Relaxed structures: Ba3Sc2Sb4

One point defect at a time was put into Ba3Sc2Sb4: Sb vacancy (3-fold site); Ba vacancy (12-fold site). The perfect cell has 36 atoms. Its lattice was held, and the atoms relaxed.

Ba3Sc2Sb4 (C2/m), relaxed in r2SCAN:
{"group": "C2/m", "cell": {"a": 18.217, "b": 4.76, "c": 8.5, "beta": 111.63}, "sites": [["Ba", "2a", 0, 0, 0], ["Ba", "4i", 0.1231, 0, 0.5454], ["Sb", "4i", 0.0253, 0.5, 0.7312], ["Sb", "4i", 0.2172, 0, 0.1976], ["Sc", "4i", 0.1741, 0.5, 0.9821]]}

Ba3Sc2Sb4 (C2/m), relaxed in PBEsol:
{"group": "C2/m", "cell": {"a": 17.851, "b": 4.732, "c": 8.114, "beta": 111.32}, "sites": [["Ba", "2a", 0, 0, 0], ["Ba", "4i", 0.1271, 0, 0.5481], ["Sb", "4i", 0.0224, 0.5, 0.7212], ["Sb", "4i", 0.217, 0, 0.2043], ["Sc", "4i", 0.174, 0.5, 0.9844]]}

A neutral Sb vacancy (3-fold site) in Ba3Sc2Sb4 (C2/m), 36-atom cell, spin-polarized, relaxed in r2SCAN:
35
Lattice="3.1173 -4.7597 -7.9076 3.1173 4.7597 -7.9076 15.0997 -4.7597 7.87" pbc="T T T"
Ba 6.249 0 -15.741
Ba 6.61 0 -11.308
Sb 4.377 -2.409 -9.976
Sb 4.377 2.409 -9.976
Sb 8.932 -2.349 -9.582
Sc 6.42 -2.554 -8.122
Sc 6.42 2.554 -8.122
Ba 12.213 -2.402 -7.937
Sc 9.036 0 -7.85
Ba 3.16 0 -7.83
Sb 6.485 0 -6.534
Sb 15.566 -2.386 -6.363
Sb 10.769 -4.76 -5.858
Sb 10.96 0 -5.826
Ba 17.623 -4.76 -4.31
Ba 8.616 -2.314 -4.329
Ba 8.616 2.314 -4.329
Ba 12.774 -7.13 -3.626
Ba 12.774 -2.39 -3.626
Ba 3.662 0 -3.548
Sb 10.443 0 -2.151
Sb 10.416 -4.76 -2.145
Sb 5.814 -2.411 -1.674
Sb 14.886 -4.76 -1.567
Sb 14.903 0 -1.571
Sc 12.332 -4.76 -0.154
Sc 12.36 0 -0.164
Ba 9.095 -2.358 -0.03
Sc 5.782 0 -0.019
Sc 15.003 -7.138 0.135
Sc 15.003 -2.381 0.135
Sb 12.448 -2.373 1.544
Sb 16.909 -7.154 2.142
Sb 16.909 -2.366 2.142
Ba 14.541 -4.76 3.594

A neutral Sb vacancy (3-fold site) in Ba3Sc2Sb4 (C2/m), 36-atom cell, spin-polarized, relaxed in PBEsol:
35
Lattice="2.994 -4.7316 -7.5415 2.994 4.7316 -7.5415 14.8564 -4.7316 7.6452" pbc="T T T"
Ba 5.995 0 -15.049
Ba 6.492 0 -10.771
Sb 4.231 -2.391 -9.596
Sb 4.231 2.391 -9.596
Sb 8.681 -2.359 -9.108
Sc 6.197 -2.56 -7.653
Sc 6.197 2.56 -7.653
Sc 8.664 -4.732 -7.461
Ba 11.911 -2.394 -7.487
Ba 3.014 0 -7.504
Sc 8.806 0 -7.444
Sb 6.257 0 -6.184
Sb 15.178 -2.372 -5.919
Sb 10.553 -4.732 -5.417
Sb 10.719 0 -5.417
Ba 8.334 -2.303 -4.094
Ba 8.334 2.303 -4.094
Ba 17.2 -4.732 -4.024
Ba 3.637 0 -3.387
Ba 12.547 -7.084 -3.34
Ba 12.547 -2.379 -3.34
Sb 10.182 0 -2.053
Sb 10.138 -4.732 -2.035
Sb 5.687 -2.373 -1.567
Sb 14.613 0 -1.457
Sb 14.595 -4.732 -1.439
Sc 12.072 -4.732 -0.037
Sc 12.102 0 -0.049
Ba 8.917 -2.338 0.054
Sc 14.702 -7.102 0.218
Sc 14.702 -2.361 0.218
Sb 12.184 -2.36 1.623
Sb 16.622 -7.115 2.235
Sb 16.622 -2.348 2.235
Ba 14.22 -4.732 3.506

A neutral Ba vacancy (12-fold site) in Ba3Sc2Sb4 (C2/m), 36-atom cell, relaxed in r2SCAN:
{"group": "C2/m", "cell": {"a": 17.0, "b": 9.519, "c": 18.217, "beta": 111.63}, "sites": [["Ba", "2b", 0, 0.5, 0], ["Ba", "4h", 0, 0.2516, 0.5], ["Ba", "4i", 0.2286, 0, 0.872], ["Ba", "4i", 0.2413, 0.5, 0.8737], ["Ba", "8j", 0.2252, 0.2494, 0.3762], ["Sb", "4i", 0.0922, 0.5, 0.21], ["Sb", "4i", 0.0979, 0, 0.2192], ["Sb", "4i", 0.1326, 0.5, 0.4709], ["Sb", "4i", 0.1343, 0, 0.476], ["Sb", "8j", 0.0989, 0.2496, 0.7209], ["Sb", "8j", 0.1474, 0.2494, 0.9831], ["Sc", "4i", 0.0073, 0.5, 0.321], ["Sc", "4i", 0.0088, 0, 0.3262], ["Sc", "8j", 0.0132, 0.2416, 0.8341]]}

A neutral Ba vacancy (12-fold site) in Ba3Sc2Sb4 (C2/m), 36-atom cell, relaxed in PBEsol:
{"group": "C2/m", "cell": {"a": 16.228, "b": 9.463, "c": 17.851, "beta": 111.32}, "sites": [["Ba", "2b", 0, 0.5, 0], ["Ba", "4h", 0, 0.2515, 0.5], ["Ba", "4i", 0.2259, 0, 0.87], ["Ba", "4i", 0.236, 0.5, 0.8718], ["Ba", "8j", 0.2253, 0.2504, 0.372], ["Sb", "4i", 0.0965, 0.5, 0.2107], ["Sb", "4i", 0.1051, 0, 0.221], ["Sb", "4i", 0.1385, 0.5, 0.4751], ["Sb", "4i", 0.1394, 0, 0.4789], ["Sb", "8j", 0.1002, 0.2499, 0.7208], ["Sb", "8j", 0.1489, 0.2483, 0.985], ["Sc", "4i", 0.0076, 0.5, 0.3221], ["Sc", "4i", 0.0087, 0, 0.3262], ["Sc", "8j", 0.0086, 0.24, 0.8341]]}
